Tetragonal Zr2Ti2PbSb from first principles

This crystal was modelled from Zr2Ti2BiSb (I4mm) by replacing Bi by Pb.

How was it computed?
The geometry is from r2SCAN (500 eV cutoff) under symmetry constraints. Values from the hybrid HSE06, PBEsol and the machine-learned potential PET-OMAD-S follow a separate relaxation.

Computing times, on virtual CPUs of a shared AMD EPYC server
Method | k-points | One run
r2SCAN | 10×10×10 | 1.7 min on 1 CPU
PBEsol | 10×10×10 | 57 s on 1 CPU
r2SCAN+SOC | 10×10×10 | 2.8 min on 6 CPUs
HSE06 | 8×8×8 | 63 s on 8 CPUs
HSE12s | 8×8×8 | 57 s on 8 CPUs
PET-OMAD-S | n/a | under 1 s on 1 CPU
One run is the wall time to compute the 6-atom cell from scratch, at fixed geometry with those k-points, plus any analysis of its bands, orbitals and charges, which differs between methods.

HSE06 tends to make a metal's bands too wide and its moments too large, so a GGA is often nearer to measurement. The density of states is a broadened average over interpolated bands, and can be 20% or more from the value at the Fermi level itself.

Where are the atoms?
The crystal is tetragonal (I4mm). Its primitive cell in POSCAR format:
Zr2Ti2PbSb
1.0
0 -4.0075 0
-4.0075 0 0
2.0038 -2.0038 -7.8831
Ti Zr Sb Pb
2 2 1 1
Direct
0.6743 0.8257 0.6514
0.1743 0.3257 0.6514
0.9985 0.0015 0.003
0.3574 0.6426 0.2853
0.5461 0.4539 0.9078
0.8072 0.1928 0.3855

What does the calculation predict?
Property | r2SCAN | HSE06 | PBEsol | PET-OMAD-S
Formation energy (eV/atom) | −0.499 | −0.498 | −0.462 | −0.468
Volume per atom (Å³) | 21.10 | 20.84 | 20.49 | 20.50
Bulk modulus (GPa) | n/a | 120 | 119 | 109
Density of states at E_F (states/eV per atom) | 0.78 | 0.61 | 0.84 | n/a
Shear modulus (GPa) | n/a | 58 | 53 | 38
Debye temperature from elasticity (K) | n/a | 323 | 309 | 262
Highest phonon at Γ (cm⁻¹) | 289 | 298 | 293 | 279

It has no band gap in r2SCAN, and the states at the Fermi level are mainly Ti d and Zr d. It has none in HSE06 or HSE12s either.

What is known of its stability?
At 0 K, r2SCAN finds no imaginary vibration at the zone centre, though PET-OMAD-S finds it unstable, with imaginary vibration in a supercell of 24 atoms (down to 53i cm⁻¹).